Relaxed structures: CuGaO2

In CuGaO2, every Ga atom was replaced by Al or In. Each began in the structure of CuGaO2, and the atoms and the lattice relaxed within its symmetry.

CuAlO2 (P3m1), unstable to distortion according to a learned potential, relaxed in PBEsol (VASP):
{"group": "P3m1", "cell": {"a": 3.048, "c": 5.439}, "sites": [["Al", "1c", "2/3", "1/3", 0.0126], ["Cu", "1a", 0, 0, 0.5147], ["O", "1a", 0, 0, 0.9069], ["O", "1c", "2/3", "1/3", 0.3264]]}

CuInO2 (P3m1), relaxed in PBEsol (VASP):
{"group": "P3m1", "cell": {"a": 3.43, "c": 5.349}, "sites": [["Cu", "1a", 0, 0, 0.4646], ["In", "1c", "2/3", "1/3", 0.0152], ["O", "1a", 0, 0, 0.8709], ["O", "1c", "2/3", "1/3", 0.4099]]}

CuInO2 (P3m1), held on the lattice of CuGaO2, relaxed in PBEsol (VASP):
{"group": "P3m1", "cell": {"a": 3.184, "c": 5.416}, "sites": [["Cu", "1a", 0, 0, 0.4754], ["In", "1c", "2/3", "1/3", 0.0268], ["O", "1a", 0, 0, 0.8476], ["O", "1c", "2/3", "1/3", 0.4108]]}
